Relaxed structures: WO3

One point defect at a time was put into WO3: W vacancy; Cu interstitial. The perfect cell has 32 atoms. Its lattice was held, and the atoms relaxed.

A neutral W vacancy in WO3 (P-421m), 32-atom cell, relaxed in r2SCAN (VASP):
31
Lattice="0 0 7.7679 7.5985 0 3.8839 0 7.5985 3.8839" pbc="T T T"
O 1.58 1.822 2.048
O 5.626 0.061 3.719
O 3.861 1.827 3.719
O 1.816 3.694 3.875
W 2.116 1.776 4.063
W 5.857 2.058 4.097
O 2.097 1.835 5.845
O 5.928 2.129 5.799
O 1.813 5.612 5.81
O 5.621 5.379 5.932
W 1.74 5.539 7.583
O 1.826 3.724 7.778
O 3.762 5.614 7.785
O 7.493 5.615 7.759
O 1.815 7.561 7.785
W 5.575 5.915 7.947
W 1.997 1.757 8.038
O 7.304 1.968 7.998
O 5.767 3.505 7.998
O 3.703 1.839 8.139
O 6.973 3.174 8.302
O 1.833 5.632 9.682
O 5.634 5.897 9.728
O 7.56 1.84 11.334
O 5.639 3.761 11.334
W 1.787 5.587 11.457
O 3.695 5.606 11.673
O 7.524 5.625 11.662
O 1.807 7.494 11.673
W 5.557 5.797 11.922
O 5.638 7.502 12.023

A neutral W vacancy in WO3 (P-421m), 32-atom cell, relaxed in PBEsol (VASP):
31
Lattice="0 0 7.732 7.6001 0 3.866 0 7.6001 3.866" pbc="T T T"
O 1.607 1.825 2.04
O 5.62 0.05 3.726
O 3.85 1.82 3.726
O 1.828 3.699 3.863
W 2.091 1.786 4.032
W 5.836 2.035 4.103
O 2.057 1.834 5.829
O 5.894 2.094 5.809
O 1.82 5.62 5.78
O 5.625 5.407 5.906
W 1.754 5.554 7.567
O 1.824 3.727 7.742
O 3.759 5.609 7.749
O 7.499 5.628 7.729
O 1.808 7.559 7.749
O 7.325 1.981 7.922
O 5.781 3.525 7.922
W 5.586 5.891 7.898
W 1.993 1.773 7.97
O 3.707 1.846 8.067
O 6.998 3.198 8.227
O 1.834 5.634 9.636
O 5.634 5.857 9.695
O 7.551 1.83 11.326
O 5.63 3.75 11.326
W 1.802 5.602 11.426
O 3.7 5.611 11.617
O 7.527 5.624 11.608
O 1.811 7.5 11.617
W 5.573 5.793 11.836
O 5.646 7.507 11.933

A neutral Cu interstitial in WO3 (P-421m), 32-atom cell, relaxed in r2SCAN (VASP):
{"group": "I-4", "cell": {"a": 10.746, "c": 7.768}, "sites": [["Cu", "2c", 0, 0.5, 0.25], ["O", "8g", 0.0002, 0.7471, 0.2458], ["O", "8g", 0.0003, 0.7494, 0.745], ["O", "8g", 0.1232, 0.6235, 0.0036], ["O", "8g", 0.1232, 0.376, 0.0034], ["O", "8g", 0.1251, 0.1253, 0.5002], ["O", "8g", 0.1252, 0.1254, 0], ["W", "8g", 0.0005, 0.7511, 0.976], ["W", "8g", 0.0005, 0.7509, 0.4786]]}

A neutral Cu interstitial in WO3 (P-421m), 32-atom cell, relaxed in PBEsol (VASP):
{"group": "I-4", "cell": {"a": 10.748, "c": 7.732}, "sites": [["Cu", "2c", 0, 0.5, 0.25], ["O", "8g", 0.0001, 0.7495, 0.7448], ["O", "8g", 0.0002, 0.747, 0.2454], ["O", "8g", 0.1233, 0.3762, 0.0032], ["O", "8g", 0.1233, 0.6237, 0.0032], ["O", "8g", 0.1251, 0.1252, 0.5], ["O", "8g", 0.1252, 0.1253, 0.0001], ["W", "8g", 0.0002, 0.7511, 0.9792], ["W", "8g", 0.0003, 0.7508, 0.4816]]}
